Relaxed structures: Ga4Al3As7

One point defect at a time was put into Ga4Al3As7: Ga vacancy (site 1 of 2); Ga-on-As antisite (next to 2 Al and 2 Ga). The perfect cell has 56 atoms. Its lattice was held, and the atoms relaxed.

A neutral Ga vacancy (site 1 of 2) in Ga4Al3As7 (R3), 56-atom cell, relaxed in r2SCAN:
{"group": "R3", "cell": {"a": 10.612, "c": 39.298}, "sites": [["Al", "9b", 0.0453, 0.8154, 0.7031], ["Al", "9b", 0.0473, 0.8094, 0.9525], ["Al", "9b", 0.0474, 0.8093, 0.2022], ["Al", "9b", 0.0546, 0.8102, 0.4525], ["As", "3a", 0, 0, 0.2232], ["As", "3a", 0, 0, 0.4732], ["As", "3a", 0, 0, 0.7276], ["As", "3a", 0, 0, 0.9735], ["As", "9b", 0.0469, 0.8096, 0.64], ["As", "9b", 0.0472, 0.8096, 0.8899], ["As", "9b", 0.0484, 0.8088, 0.3899], ["As", "9b", 0.0496, 0.8098, 0.1397], ["As", "9b", 0.1416, 0.4284, 0.2228], ["As", "9b", 0.1427, 0.4283, 0.9733], ["As", "9b", 0.1431, 0.4272, 0.7232], ["As", "9b", 0.1569, 0.4485, 0.4721], ["Ga", "3a", 0, 0, 0.0362], ["Ga", "3a", 0, 0, 0.2859], ["Ga", "3a", 0, 0, 0.5356], ["Ga", "9b", 0.1407, 0.4229, 0.7858], ["Ga", "9b", 0.1425, 0.4294, 0.2856], ["Ga", "9b", 0.143, 0.4287, 0.036], ["Ga", "9b", 0.1446, 0.4309, 0.5342]]}

A neutral Ga vacancy (site 1 of 2) in Ga4Al3As7 (R3), 56-atom cell, relaxed in PBEsol:
{"group": "R3", "cell": {"a": 10.601, "c": 39.256}, "sites": [["Al", "9b", 0.1423, 0.7137, 0.7141], ["Al", "9b", 0.1424, 0.7141, 0.4646], ["Al", "9b", 0.1445, 0.7246, 0.2139], ["Al", "9b", 0.1515, 0.7109, 0.9633], ["As", "3a", 0, 0, 0.0263], ["As", "3a", 0, 0, 0.2691], ["As", "3a", 0, 0, 0.527], ["As", "3a", 0, 0, 0.7767], ["As", "9b", 0.0387, 0.208, 0.1953], ["As", "9b", 0.0456, 0.2381, 0.444], ["As", "9b", 0.0475, 0.2382, 0.6933], ["As", "9b", 0.0501, 0.2402, 0.9434], ["As", "9b", 0.142, 0.7156, 0.2767], ["As", "9b", 0.1432, 0.7135, 0.7768], ["As", "9b", 0.1434, 0.7131, 0.0266], ["As", "9b", 0.1435, 0.7173, 0.5272], ["Ga", "3a", 0, 0, 0.4646], ["Ga", "3a", 0, 0, 0.7142], ["Ga", "3a", 0, 0, 0.9636], ["Ga", "9b", 0.0461, 0.2372, 0.3813], ["Ga", "9b", 0.0468, 0.2354, 0.1331], ["Ga", "9b", 0.0479, 0.2382, 0.6305], ["Ga", "9b", 0.0526, 0.246, 0.8807]]}

A neutral Ga-on-As antisite (next to 2 Al and 2 Ga) in Ga4Al3As7 (R3), 56-atom cell, relaxed in r2SCAN:
56
Lattice="-10.6118 0 0 5.3059 -9.1901 0 -5.3059 3.0634 13.0994" pbc="T T T"
As 2.269 -6.556 1.049
As -7.587 -2.628 1.046
As -3.805 -1.33 1.04
As -1.524 -7.879 1.056
As -4.554 -5.257 1.056
As -0.765 -3.933 1.054
As -10.621 0 1.054
Al -2.299 0.431 1.841
Al -3.801 -7.442 1.881
Ga -0.007 -6.124 1.86
Ga -6.822 -4.809 1.885
Ga -3.041 -3.507 1.88
Al 0.757 -2.187 1.877
Ga -6.072 -0.881 1.871
As -3.779 -7.436 4.336
As -0.01 -6.106 4.318
As -6.802 -4.814 4.339
As -3.026 -3.508 4.334
As -9.843 -2.206 4.332
As -6.075 -0.87 4.326
Ga -2.268 0.437 4.336
Ga -6.082 -7.036 5.14
Ga -5.295 -3.049 5.137
Ga -1.514 -1.716 5.126
Ga -8.357 -0.442 5.149
Al -4.567 0.893 5.128
Al -2.275 -5.689 5.159
Al -9.075 -4.387 5.153
As -6.047 -6.989 7.613
As -2.268 -5.688 7.614
As -9.087 -4.379 7.607
As -5.302 -3.061 7.596
As -1.507 -1.768 7.601
As -8.333 -0.439 7.603
As -4.545 0.878 7.599
Ga -8.328 -6.57 8.418
Al -4.539 -5.239 8.433
Ga -0.745 -3.946 8.434
Al -7.573 -2.627 8.423
Al -3.78 -1.313 8.407
Ga -10.616 0 8.404
Ga -6.818 1.312 8.429
As -8.331 -6.565 10.876
As -4.547 -5.247 10.889
As -0.757 -3.938 10.892
As -7.58 -2.624 10.877
As -3.792 -1.306 10.867
As -10.613 -0.007 10.865
As -6.823 1.312 10.887
Ga 0.006 -6.131 11.687
Ga -6.822 -4.809 11.702
Ga -3.035 -3.489 11.691
Al -9.85 -2.184 11.702
Ga -6.062 -0.879 11.701
Al -12.881 0.434 11.692
Al -9.106 1.745 11.684

A neutral Ga-on-As antisite (next to 2 Al and 2 Ga) in Ga4Al3As7 (R3), 56-atom cell, relaxed in PBEsol:
56
Lattice="-10.6007 0 0 5.3004 -9.1805 0 -5.3004 3.0602 13.0854" pbc="T T T"
As 2.268 -6.549 1.047
As -7.575 -2.626 1.047
As -3.8 -1.328 1.042
As -10.609 0 1.045
As -1.519 -7.872 1.055
As -4.551 -5.249 1.057
As -0.765 -3.931 1.053
Al -2.292 0.431 1.848
Al -3.796 -7.435 1.879
Ga -0.004 -6.119 1.856
Ga -6.817 -4.804 1.884
Ga -3.037 -3.503 1.879
Al -9.844 -2.184 1.876
Ga -6.064 -0.88 1.871
As -3.777 -7.431 4.334
As -0.009 -6.1 4.31
As -6.79 -4.812 4.334
As -3.023 -3.5 4.329
As -9.838 -2.202 4.33
As -6.072 -0.868 4.322
Ga -2.269 0.437 4.33
Ga -6.077 -7.032 5.131
Al -9.063 -4.383 5.147
Ga -5.29 -3.044 5.129
Ga -1.517 -1.711 5.12
Ga -8.349 -0.443 5.144
Al -4.556 0.89 5.125
Al -2.272 -5.683 5.154
As -6.043 -6.983 7.598
As -2.264 -5.682 7.609
As -9.08 -4.377 7.601
As -5.297 -3.057 7.583
As -1.504 -1.767 7.588
As -8.326 -0.435 7.595
As -4.546 0.88 7.594
Ga -8.318 -6.565 8.408
Al -4.536 -5.233 8.425
Ga -0.744 -3.941 8.428
Al -7.566 -2.624 8.414
Al -3.776 -1.31 8.397
Ga -10.607 0.001 8.391
Ga -6.813 1.31 8.424
As -10.601 -0.008 10.847
As -8.321 -6.556 10.861
As -4.543 -5.239 10.881
As -0.757 -3.936 10.881
As -7.569 -2.622 10.868
As -3.791 -1.306 10.856
As -6.814 1.31 10.877
Ga 0.009 -6.125 11.672
Ga -6.816 -4.805 11.691
Ga -3.031 -3.484 11.68
Al -9.839 -2.182 11.69
Ga -6.056 -0.878 11.69
Al -12.868 0.434 11.679
Al -9.097 1.743 11.673
